Relaxed structures: Cs2TcF6

Shear strain was applied to Cs2TcF6 between [1-100] and [0001]. The strain is the decrease of the right angle between them, in hundredths of a radian. Only the atoms relaxed in the strained cells.

Cs2TcF6 (P-3m1), relaxed in r2SCAN (VASP):
{"group": "P-3m1", "cell": {"a": 6.241, "c": 4.953}, "sites": [["Cs", "2d", "1/3", "2/3", 0.704], ["F", "6i", 0.1498, 0.2996, 0.218], ["Tc", "1a", 0, 0, 0]]}

Cs2TcF6 (P-3m1), relaxed in PBEsol (Quantum ESPRESSO):
{"group": "P-3m1", "cell": {"a": 6.184, "c": 4.996}, "sites": [["Cs", "2d", "1/3", "2/3", 0.7048], ["F", "6i", 0.1507, 0.3013, 0.2158], ["Tc", "1a", 0, 0, 0]]}

Cs2TcF6 (P-3m1), +0.75% shear strain between [1-100] and [0001], relaxed in r2SCAN (VASP):
{"group": "C2/m", "cell": {"a": 10.81, "b": 6.241, "c": 4.952, "beta": 90.43}, "sites": [["Cs", "4i", 0.1665, 0.5, 0.7039], ["F", "4i", 0.1491, 0, 0.7822], ["F", "8j", 0.0753, 0.2247, 0.2186], ["Tc", "2a", 0, 0, 0]]}

Cs2TcF6 (P-3m1), +0.75% shear strain between [1-100] and [0001], relaxed in PBEsol (Quantum ESPRESSO):
{"group": "C2/m", "cell": {"a": 10.712, "b": 6.184, "c": 4.996, "beta": 90.43}, "sites": [["Cs", "4i", 0.1665, 0.5, 0.7049], ["F", "4i", 0.1503, 0, 0.7855], ["F", "8j", 0.0756, 0.2261, 0.2164], ["Tc", "2a", 0, 0, 0]]}

Cs2TcF6 (P-3m1), +1.5% shear strain between [1-100] and [0001], relaxed in r2SCAN (VASP):
{"group": "C2/m", "cell": {"a": 10.81, "b": 6.241, "c": 4.952, "beta": 90.86}, "sites": [["Cs", "4i", 0.1663, 0.5, 0.7041], ["F", "4i", 0.1484, 0, 0.7826], ["F", "8j", 0.0757, 0.2248, 0.2189], ["Tc", "2a", 0, 0, 0]]}

Cs2TcF6 (P-3m1), +1.5% shear strain between [1-100] and [0001], relaxed in PBEsol (Quantum ESPRESSO):
{"group": "C2/m", "cell": {"a": 10.712, "b": 6.184, "c": 4.996, "beta": 90.86}, "sites": [["Cs", "4i", 0.1663, 0.5, 0.705], ["F", "4i", 0.1499, 0, 0.7867], ["F", "8j", 0.0759, 0.2262, 0.217], ["Tc", "2a", 0, 0, 0]]}

Cs2TcF6 (P-3m1), +2.25% shear strain between [1-100] and [0001], relaxed in r2SCAN (VASP):
{"group": "C2/m", "cell": {"a": 10.811, "b": 6.241, "c": 4.952, "beta": 91.29}, "sites": [["Cs", "4i", 0.1661, 0.5, 0.7042], ["F", "4i", 0.1479, 0, 0.7834], ["F", "8j", 0.0762, 0.2251, 0.219], ["Tc", "2a", 0, 0, 0]]}

Cs2TcF6 (P-3m1), +2.25% shear strain between [1-100] and [0001], relaxed in PBEsol (Quantum ESPRESSO):
{"group": "C2/m", "cell": {"a": 10.712, "b": 6.184, "c": 4.997, "beta": 91.29}, "sites": [["Cs", "4i", 0.166, 0.5, 0.7048], ["F", "4i", 0.1495, 0, 0.7878], ["F", "8j", 0.0762, 0.2262, 0.2176], ["Tc", "2a", 0, 0, 0]]}
